Relaxed structures: TaTi3Si2Ge2

In TaTi3Si2Ge2, every Ta atom was replaced by V, Nb or W. Each began in the structure of TaTi3Si2Ge2, and the atoms and the lattice relaxed within its symmetry.

WTi3Si2Ge2 (Pmmm), unstable to distortion according to a learned potential, relaxed in PBEsol:
{"group": "Pmmm", "cell": {"a": 3.533, "b": 4.478, "c": 7.501}, "sites": [["Ge", "2q", 0, 0, 0.2458], ["Si", "2t", 0.5, 0.5, 0.2519], ["Ti", "1b", 0.5, 0, 0], ["Ti", "1e", 0, 0.5, 0], ["Ti", "1g", 0, 0.5, 0.5], ["W", "1d", 0.5, 0, 0.5]]}
